Relaxed structures: Ta3WC4

The Ta and W atoms of Ta3WC4 were arranged in different patterns on the sites that they share. All patterns used one cell of 16 atoms with 8 of these sites, and the atoms and the lattice relaxed.

Ta3WC4 (C2/m), C2/m order with 46% unlike pairs, relaxed in r2SCAN (VASP):
{"group": "C2/m", "cell": {"a": 10.91, "b": 6.317, "c": 5.43, "beta": 109.66}, "sites": [["C", "2a", 0, 0, 0], ["C", "2b", 0, 0.5, 0], ["C", "4e", 0.25, 0.25, 0], ["C", "4h", 0, 0.2568, 0.5], ["C", "4i", 0.2488, 0.5, 0.4983], ["Ta", "4i", 0.129, 0.5, 0.7502], ["Ta", "8j", 0.1229, 0.2454, 0.2533], ["W", "4i", 0.1179, 0, 0.716]]}

Ta3WC4 (C2/m), C2/m order with 46% unlike pairs, relaxed in PBE (Quantum ESPRESSO):
{"group": "C2/m", "cell": {"a": 10.917, "b": 6.319, "c": 5.441, "beta": 109.61}, "sites": [["C", "2a", 0, 0, 0], ["C", "2b", 0, 0.5, 0], ["C", "4e", 0.25, 0.25, 0], ["C", "4h", 0, 0.2549, 0.5], ["C", "4i", 0.2493, 0.5, 0.4982], ["Ta", "4i", 0.1277, 0.5, 0.7491], ["Ta", "8j", 0.1238, 0.2464, 0.2523], ["W", "4i", 0.1186, 0, 0.722]]}

Ta3WC4 (P2/m), relaxed in r2SCAN (VASP):
{"group": "P2/m", "cell": {"a": 5.437, "b": 3.145, "c": 5.439, "beta": 109.56}, "sites": [["C", "2m", 0.2503, 0, 0.2497], ["C", "2n", 0.2516, 0.5, 0.7515], ["Ta", "1b", 0, 0.5, 0], ["Ta", "1c", 0, 0, 0.5], ["Ta", "1h", 0.5, 0.5, 0.5], ["W", "1d", 0.5, 0, 0]]}

Ta3WC4 (P2/m), relaxed in PBE (Quantum ESPRESSO):
{"group": "P2/m", "cell": {"a": 5.447, "b": 3.149, "c": 5.447, "beta": 109.53}, "sites": [["C", "2m", 0.2505, 0, 0.2495], ["C", "2n", 0.2517, 0.5, 0.7519], ["Ta", "1b", 0, 0.5, 0], ["Ta", "1c", 0, 0, 0.5], ["Ta", "1h", 0.5, 0.5, 0.5], ["W", "1d", 0.5, 0, 0]]}

Ta3WC4 (P-1), C2/m order with 42% unlike pairs, relaxed in r2SCAN (VASP):
{"group": "P-1", "cell": {"a": 3.138, "b": 5.427, "c": 5.464, "alpha": 80.36, "beta": 89.99, "gamma": 73.24}, "sites": [["C", "2i", 0.125, 0.7498, 0.3764], ["C", "2i", 0.3757, 0.2487, 0.1264], ["Ta", "1f", 0.5, 0, 0.5], ["Ta", "2i", 0.2543, 0.4914, 0.7559], ["W", "1a", 0, 0, 0]]}

Ta3WC4 (P-1), C2/m order with 42% unlike pairs, relaxed in PBE (Quantum ESPRESSO):
{"group": "P-1", "cell": {"a": 3.143, "b": 5.44, "c": 5.465, "alpha": 80.34, "beta": 89.99, "gamma": 73.26}, "sites": [["C", "2i", 0.1248, 0.7502, 0.3755], ["C", "2i", 0.3759, 0.2483, 0.1256], ["Ta", "1f", 0.5, 0, 0.5], ["Ta", "2i", 0.2531, 0.4938, 0.7542], ["W", "1a", 0, 0, 0]]}

Ta3WC4 (C2/c), relaxed in r2SCAN (VASP):
{"group": "C2/c", "cell": {"a": 10.863, "b": 6.306, "c": 5.434, "beta": 109.42}, "sites": [["C", "8f", 0.1238, 0.3748, 0.497], ["C", "8f", 0.1258, 0.1276, 0.0037], ["Ta", "4e", 0, 0.3695, 0.75], ["Ta", "8f", 0.2465, 0.1246, 0.7421], ["W", "4e", 0, 0.1137, 0.25]]}

Ta3WC4 (C2/c), relaxed in PBE (Quantum ESPRESSO):
{"group": "C2/c", "cell": {"a": 10.882, "b": 6.31, "c": 5.446, "beta": 109.47}, "sites": [["C", "8f", 0.1239, 0.3747, 0.4973], ["C", "8f", 0.1253, 0.1265, 0.0026], ["Ta", "4e", 0, 0.3705, 0.75], ["Ta", "8f", 0.2474, 0.1245, 0.7441], ["W", "4e", 0, 0.1173, 0.25]]}
